Relaxed structures: La2Ni4InSi3

In La2Ni4InSi3, every La atom was replaced by Y, Ce or Lu. Each began in the structure of La2Ni4InSi3, and the atoms and the lattice relaxed within its symmetry.

Y2Ni4InSi3 (P-4m2), relaxed in PBEsol (VASP):
{"group": "P-4m2", "cell": {"a": 3.98, "c": 9.771}, "sites": [["In", "1c", 0.5, 0.5, 0.5], ["Ni", "1a", 0, 0, 0], ["Ni", "1b", 0.5, 0.5, 0], ["Ni", "2g", 0, 0.5, 0.6499], ["Si", "1d", 0, 0, 0.5], ["Si", "2g", 0, 0.5, 0.879], ["Y", "2g", 0, 0.5, 0.2381]]}

Ce2Ni4InSi3 (P-4m2), relaxed in PBEsol (VASP):
{"group": "P-4m2", "cell": {"a": 4.023, "c": 9.807}, "sites": [["Ce", "2g", 0, 0.5, 0.2346], ["In", "1c", 0.5, 0.5, 0.5], ["Ni", "1a", 0, 0, 0], ["Ni", "1b", 0.5, 0.5, 0], ["Ni", "2g", 0, 0.5, 0.6488], ["Si", "1d", 0, 0, 0.5], ["Si", "2g", 0, 0.5, 0.88]]}

Lu2Ni4InSi3 (P-4m2), relaxed in PBEsol (VASP):
{"group": "P-4m2", "cell": {"a": 3.914, "c": 9.831}, "sites": [["In", "1c", 0.5, 0.5, 0.5], ["Lu", "2g", 0, 0.5, 0.2367], ["Ni", "1a", 0, 0, 0], ["Ni", "1b", 0.5, 0.5, 0], ["Ni", "2g", 0, 0.5, 0.6525], ["Si", "1d", 0, 0, 0.5], ["Si", "2g", 0, 0.5, 0.8772]]}

Lu2Ni4InSi3 (P-4m2), held on the lattice of La2Ni4InSi3, relaxed in r2SCAN (VASP):
{"group": "P-4m2", "cell": {"a": 4.168, "c": 9.835}, "sites": [["In", "1c", 0.5, 0.5, 0.5], ["Lu", "2g", 0, 0.5, 0.2307], ["Ni", "1a", 0, 0, 0], ["Ni", "1b", 0.5, 0.5, 0], ["Ni", "2g", 0, 0.5, 0.6496], ["Si", "1d", 0, 0, 0.5], ["Si", "2g", 0, 0.5, 0.882]]}

Lu2Ni4InSi3 (P-4m2), held on the lattice of La2Ni4InSi3, relaxed in PBEsol (VASP):
{"group": "P-4m2", "cell": {"a": 4.138, "c": 9.745}, "sites": [["In", "1c", 0.5, 0.5, 0.5], ["Lu", "2g", 0, 0.5, 0.232], ["Ni", "1a", 0, 0, 0], ["Ni", "1b", 0.5, 0.5, 0], ["Ni", "2g", 0, 0.5, 0.6489], ["Si", "1d", 0, 0, 0.5], ["Si", "2g", 0, 0.5, 0.8819]]}
